Relaxed structures: Ca2PI

A uniaxial stress strained Ca2PI along [11-20]. Positive strain is tensile. The atoms and the rest of the lattice relaxed, so that the only stress is the imposed one.

Ca2PI (R-3m), relaxed in PBE (VASP):
{"group": "R-3m", "cell": {"a": 4.31, "c": 22.446}, "sites": [["Ca", "6c", 0, 0, 0.2294], ["I", "3a", 0, 0, 0], ["P", "3b", 0, 0, 0.5]]}

Ca2PI (R-3m), relaxed in PBE+D3 (GPAW):
{"group": "R-3m", "cell": {"a": 4.285, "c": 21.982}, "sites": [["Ca", "6c", 0, 0, 0.2303], ["I", "3a", 0, 0, 0], ["P", "3b", 0, 0, 0.5]]}

Ca2PI (R-3m), relaxed in PBE+D3(BJ) (CP2K):
{"group": "R-3m", "cell": {"a": 4.243, "c": 21.938}, "sites": [["Ca", "6c", 0, 0, 0.2305], ["I", "3a", 0, 0, 0], ["P", "3b", 0, 0, 0.5]]}

Ca2PI (R-3m), -1.2% uniaxial strain along [11-20], relaxed in PBE (VASP):
{"group": "C2/m", "cell": {"a": 7.484, "b": 4.258, "c": 7.905, "beta": 108.29}, "sites": [["Ca", "4i", 0.23, 0, 0.6885], ["I", "2a", 0, 0, 0], ["P", "2d", 0, 0.5, 0.5]]}

Ca2PI (R-3m), -1.2% uniaxial strain along [11-20], relaxed in PBE+D3(BJ) (CP2K):
{"group": "C2/m", "cell": {"a": 7.368, "b": 4.192, "c": 7.73, "beta": 108.33}, "sites": [["Ca", "4i", 0.2309, 0, 0.6918], ["I", "2a", 0, 0, 0], ["P", "2d", 0, 0.5, 0.5]]}

Ca2PI (R-3m), +1.2% uniaxial strain along [11-20], relaxed in PBE (VASP):
{"group": "C2/m", "cell": {"a": 7.445, "b": 4.361, "c": 7.865, "beta": 108.48}, "sites": [["Ca", "4i", 0.2289, 0, 0.6881], ["I", "2a", 0, 0, 0], ["P", "2d", 0, 0.5, 0.5]]}

Ca2PI (R-3m), +1.2% uniaxial strain along [11-20], relaxed in PBE+D3(BJ) (CP2K):
{"group": "C2/m", "cell": {"a": 7.33, "b": 4.294, "c": 7.695, "beta": 108.7}, "sites": [["Ca", "4i", 0.2302, 0, 0.6914], ["I", "2a", 0, 0, 0], ["P", "2d", 0, 0.5, 0.5]]}

Ca2PI (R-3m), +2.4% uniaxial strain along [11-20], relaxed in PBE (VASP):
{"group": "C2/m", "cell": {"a": 7.425, "b": 4.413, "c": 7.846, "beta": 108.54}, "sites": [["Ca", "4i", 0.2284, 0, 0.6879], ["I", "2a", 0, 0, 0], ["P", "2d", 0, 0.5, 0.5]]}

Ca2PI (R-3m), +2.4% uniaxial strain along [11-20], relaxed in PBE+D3 (GPAW):
{"group": "C2/m", "cell": {"a": 7.382, "b": 4.387, "c": 7.696, "beta": 108.93}, "sites": [["Ca", "4i", 0.2296, 0, 0.6907], ["I", "2a", 0, 0, 0], ["P", "2d", 0, 0.5, 0.5]]}

Ca2PI (R-3m), +2.4% uniaxial strain along [11-20], relaxed in PBE+D3(BJ) (CP2K):
{"group": "C2/m", "cell": {"a": 7.312, "b": 4.345, "c": 7.678, "beta": 108.87}, "sites": [["Ca", "4i", 0.2299, 0, 0.6912], ["I", "2a", 0, 0, 0], ["P", "2d", 0, 0.5, 0.5]]}

Ca2PI (R-3m), +2.4% uniaxial strain along [11-20], other dimensions held, relaxed in PBE (VASP):
{"group": "C2/m", "cell": {"a": 7.465, "b": 4.413, "c": 7.885, "beta": 108.4}, "sites": [["Ca", "4i", 0.228, 0, 0.6871], ["I", "2a", 0, 0, 0], ["P", "2d", 0, 0.5, 0.5]]}

Ca2PI (R-3m), +2.4% uniaxial strain along [11-20], other dimensions held, relaxed in PBE+D3(BJ) (CP2K):
{"group": "C2/m", "cell": {"a": 7.349, "b": 4.345, "c": 7.712, "beta": 108.52}, "sites": [["Ca", "4i", 0.2291, 0, 0.6905], ["I", "2a", 0, 0, 0], ["P", "2d", 0, 0.5, 0.5]]}
